Relaxed structures: NbMoAl10

In NbMoAl10, one Mo atom in 4 was replaced by Mn or Ta. All runs used one cell of 48 atoms, in which the atoms and the lattice relaxed.

Mn substituting for Mo in NbMoAl10 (R-3), 1 in 4, spin-polarized, relaxed in PBE:
{"group": "R-3", "cell": {"a": 9.971, "c": 26.456}, "sites": [["Al", "6c", 0, 0, 0.1686], ["Al", "6c", 0, 0, 0.3304], ["Al", "18f", 0.0003, 0.5003, 0.6694], ["Al", "18f", 0.0006, 0.4995, 0.8301], ["Al", "18f", 0.0009, 0.3294, 0.2509], ["Al", "18f", 0.0023, 0.8306, 0.2505], ["Al", "18f", 0.0041, 0.8408, 0.9187], ["Al", "18f", 0.0062, 0.1696, 0.416], ["Mn", "3a", 0, 0, 0], ["Mo", "9e", 0, 0.5, 0], ["Nb", "3b", 0, 0, 0.5], ["Nb", "9d", 0, 0.5, 0.5]]}

Ta substituting for Mo in NbMoAl10 (R-3), 1 in 4, relaxed in PBE:
{"group": "R-3", "cell": {"a": 10.023, "c": 26.54}, "sites": [["Al", "6c", 0, 0, 0.1697], ["Al", "6c", 0, 0, 0.3303], ["Al", "18f", 0.0004, 0.6707, 0.7509], ["Al", "18f", 0.0007, 0.5003, 0.6699], ["Al", "18f", 0.0016, 0.5003, 0.8303], ["Al", "18f", 0.0032, 0.1724, 0.7505], ["Al", "18f", 0.0045, 0.1665, 0.4167], ["Al", "18f", 0.007, 0.8384, 0.9161], ["Mo", "9d", 0, 0.5, 0.5], ["Nb", "3a", 0, 0, 0], ["Nb", "9e", 0, 0.5, 0], ["Ta", "3b", 0, 0, 0.5]]}
